Relaxed structures: CdTe

In CdTe, every Te atom was replaced by S or Se. Each began in the structure of CdTe, and the atoms and the lattice relaxed within its symmetry.

CdTe (P3121), relaxed in SOGGA (VASP):
{"group": "P3_121", "cell": {"a": 4.497, "c": 10.239}, "sites": [["Cd", "3a", 0, 0.4868, "2/3"], ["Te", "3b", 0, 0.493, "1/6"]]}

CdTe (P3121), relaxed in rSCAN (VASP):
{"group": "P3_121", "cell": {"a": 4.564, "c": 10.476}, "sites": [["Cd", "3a", 0, 0.4999, "2/3"], ["Te", "3b", 0, 0.5, "1/6"]]}

CdTe (P3121), relaxed in BLYP (SIESTA):
{"group": "P3_121", "cell": {"a": 4.67, "c": 10.769}, "sites": [["Cd", "3a", 0, 0.4983, "2/3"], ["Te", "3b", 0, 0.4992, "1/6"]]}

CdS (P3121), relaxed in r2SCAN (our DFT code):
{"group": "P3_121", "cell": {"a": 3.981, "c": 9.551}, "sites": [["Cd", "3a", 0, 0.3997, "2/3"], ["S", "3b", 0, 0.4461, "1/6"]]}

CdS (P3121), relaxed in rSCAN (VASP):
{"group": "P3_121", "cell": {"a": 3.982, "c": 9.547}, "sites": [["Cd", "3a", 0, 0.4026, "2/3"], ["S", "3b", 0, 0.4469, "1/6"]]}

CdS (P3121), relaxed in BLYP (SIESTA):
{"group": "P3_121", "cell": {"a": 4.135, "c": 9.768}, "sites": [["Cd", "3a", 0, 0.4295, "2/3"], ["S", "3b", 0, 0.4722, "1/6"]]}

CdSe (P3121), relaxed in r2SCAN (our DFT code):
{"group": "P3_121", "cell": {"a": 4.209, "c": 9.908}, "sites": [["Cd", "3a", 0, 0.4389, "2/3"], ["Se", "3b", 0, 0.4698, "1/6"]]}

CdSe (P3121), relaxed in SOGGA (VASP):
{"group": "P3_121", "cell": {"a": 4.105, "c": 9.735}, "sites": [["Cd", "3a", 0, 0.3923, "2/3"], ["Se", "3b", 0, 0.4384, "1/6"]]}

CdSe (P3121), relaxed in LDA (Quantum ESPRESSO):
{"group": "P3_121", "cell": {"a": 4.101, "c": 9.647}, "sites": [["Cd", "3a", 0, 0.4042, "2/3"], ["Se", "3b", 0, 0.4478, "1/6"]]}

CdSe (P3121), relaxed in rSCAN (VASP):
{"group": "P3_121", "cell": {"a": 4.213, "c": 9.909}, "sites": [["Cd", "3a", 0, 0.4394, "2/3"], ["Se", "3b", 0, 0.4698, "1/6"]]}

CdSe (P3121), relaxed in BLYP (SIESTA):
{"group": "P3_121", "cell": {"a": 4.345, "c": 10.151}, "sites": [["Cd", "3a", 0, 0.4799, "2/3"], ["Se", "3b", 0, 0.4923, "1/6"]]}
